Crystal record: NaBiO3 (R-3c)

This crystal was modelled from LiNbO3 (R-3c) by replacing Nb by Bi, then replacing Li by Na.

Method
Structure relaxed by r2SCAN in our DFT code. Also run on that structure: the hybrid HSE06@PBE (GPAW). Relaxed separately: PBEsol (our DFT code).

Computing times, on virtual CPUs of a shared Intel Xeon (Granite Rapids) server
Method | k-points | One run
r2SCAN (our DFT code) | 5×5×5 | 43 s on 1 CPU
PBEsol (our DFT code) | 5×5×5 | 21 s on 1 CPU
HSE06@PBE (GPAW) | 3×3×3 | not given
One run is the wall time to compute the 10-atom cell from scratch, at fixed geometry with those k-points, plus any analysis of its bands, orbitals and charges, which differs between methods.

A machine-learned potential finds that this structure, once disturbed, distorts and gains at least 9 meV per atom. Spin-orbit coupling is left out of the properties listed below, though the crystal holds Bi.

Structure
data_NaBiO3
_symmetry_space_group_name_H-M 'R-3c'
_symmetry_Int_Tables_number 167
_cell_length_a 5.718
_cell_length_b 5.718
_cell_length_c 13.969
_cell_angle_alpha 90
_cell_angle_beta 90
_cell_angle_gamma 120
loop_
_atom_site_label
_atom_site_fract_x
_atom_site_fract_y
_atom_site_fract_z
Na1 0 0 0.25
O1 0 0.3986 0.25
Bi1 0 0 0

Na has 3 O at 2.28 Å; Bi has 6 O at 2.10 Å.

Properties
Band gap (eV): r2SCAN gives 0.72, HSE06@PBE gives 1.31, PBEsol gives 0.49
Formation energy (eV/atom): r2SCAN gives −1.224, PBEsol gives −1.147
Volume per atom (Å³): r2SCAN gives 13.19, PBEsol gives 13.32
Bulk modulus (GPa): PBEsol gives 104
Harmonic-mean electron mass (m_e): r2SCAN gives 0.688, PBEsol gives 0.677
Harmonic-mean hole mass (m_e): PBEsol gives 8.60

In r2SCAN the gap is direct; the valence edge is mainly O p; the conduction edge is mainly O p.

Experiment
A sample of this composition has been made, with a cell that fits R-3 (Kumada et al., 2000).

Stability
At 0 K, r2SCAN finds it unstable, with imaginary vibration at the zone centre (down to 100i cm⁻¹).